Relaxed structures: CrO3

A uniaxial stress strained CrO3 along [001]. Positive strain is tensile. The atoms and the rest of the lattice relaxed, so that the only stress is the imposed one.

CrO3 (Ama2), relaxed in LDA (CP2K):
{"group": "Ama2", "cell": {"a": 5.67, "b": 8.143, "c": 4.551}, "sites": [["Cr", "4b", 0.25, 0.3969, 0.5056], ["O", "4a", 0, 0, 0.8875], ["O", "4b", 0.25, 0.2186, 0.3746], ["O", "4b", 0.25, 0.3829, 0.8482]]}

CrO3 (Ama2), -1.5% uniaxial strain along [001], relaxed in PBE+D3(BJ) (VASP):
{"group": "Ama2", "cell": {"a": 5.752, "b": 8.542, "c": 4.711}, "sites": [["Cr", "4b", 0.25, 0.401, 0.5059], ["O", "4a", 0, 0, 0.8894], ["O", "4b", 0.25, 0.2288, 0.3799], ["O", "4b", 0.25, 0.3895, 0.8407]]}

CrO3 (Ama2), -1.5% uniaxial strain along [001], relaxed in LDA (CP2K):
{"group": "Ama2", "cell": {"a": 5.675, "b": 8.244, "c": 4.483}, "sites": [["Cr", "4b", 0.25, 0.3988, 0.5036], ["O", "4a", 0, 0, 0.8825], ["O", "4b", 0.25, 0.2212, 0.378], ["O", "4b", 0.25, 0.3892, 0.8519]]}

CrO3 (Ama2), -0.75% uniaxial strain along [001], relaxed in PBE+D3(BJ) (VASP):
{"group": "Ama2", "cell": {"a": 5.75, "b": 8.504, "c": 4.747}, "sites": [["Cr", "4b", 0.25, 0.4003, 0.5066], ["O", "4a", 0, 0, 0.8916], ["O", "4b", 0.25, 0.2279, 0.3789], ["O", "4b", 0.25, 0.3871, 0.8388]]}

CrO3 (Ama2), -0.75% uniaxial strain along [001], relaxed in LDA (CP2K):
{"group": "Ama2", "cell": {"a": 5.672, "b": 8.194, "c": 4.517}, "sites": [["Cr", "4b", 0.25, 0.3978, 0.5046], ["O", "4a", 0, 0, 0.8851], ["O", "4b", 0.25, 0.2199, 0.3762], ["O", "4b", 0.25, 0.3859, 0.8501]]}

CrO3 (Ama2), +0.75% uniaxial strain along [001], relaxed in PBE+D3(BJ) (VASP):
{"group": "Ama2", "cell": {"a": 5.748, "b": 8.447, "c": 4.818}, "sites": [["Cr", "4b", 0.25, 0.3992, 0.5079], ["O", "4a", 0, 0, 0.8955], ["O", "4b", 0.25, 0.2267, 0.3777], ["O", "4b", 0.25, 0.3835, 0.8349]]}

CrO3 (Ama2), +0.75% uniaxial strain along [001], relaxed in LDA (CP2K):
{"group": "Ama2", "cell": {"a": 5.668, "b": 8.084, "c": 4.585}, "sites": [["Cr", "4b", 0.25, 0.3957, 0.5066], ["O", "4a", 0, 0, 0.8901], ["O", "4b", 0.25, 0.2171, 0.3729], ["O", "4b", 0.25, 0.3792, 0.8464]]}

CrO3 (Ama2), +1.5% uniaxial strain along [001], relaxed in PBE+D3(BJ) (VASP):
{"group": "Ama2", "cell": {"a": 5.747, "b": 8.412, "c": 4.854}, "sites": [["Cr", "4b", 0.25, 0.3985, 0.5086], ["O", "4a", 0, 0, 0.8975], ["O", "4b", 0.25, 0.2259, 0.377], ["O", "4b", 0.25, 0.3814, 0.8329]]}

CrO3 (Ama2), +1.5% uniaxial strain along [001], relaxed in LDA (CP2K):
{"group": "Ama2", "cell": {"a": 5.666, "b": 8.06, "c": 4.619}, "sites": [["Cr", "4b", 0.25, 0.3953, 0.5073], ["O", "4a", 0, 0, 0.892], ["O", "4b", 0.25, 0.2167, 0.3722], ["O", "4b", 0.25, 0.3774, 0.8444]]}

CrO3 (Ama2), +1.5% uniaxial strain along [001], other dimensions held, relaxed in PBE+D3(BJ) (VASP):
{"group": "Ama2", "cell": {"a": 5.749, "b": 8.477, "c": 4.854}, "sites": [["Cr", "4b", 0.25, 0.3994, 0.5082], ["O", "4a", 0, 0, 0.8969], ["O", "4b", 0.25, 0.2278, 0.3781], ["O", "4b", 0.25, 0.3834, 0.8328]]}

CrO3 (Ama2), +1.5% uniaxial strain along [001], other dimensions held, relaxed in LDA (CP2K):
{"group": "Ama2", "cell": {"a": 5.67, "b": 8.142, "c": 4.619}, "sites": [["Cr", "4b", 0.25, 0.3965, 0.5068], ["O", "4a", 0, 0, 0.8911], ["O", "4b", 0.25, 0.2192, 0.3739], ["O", "4b", 0.25, 0.3805, 0.8442]]}
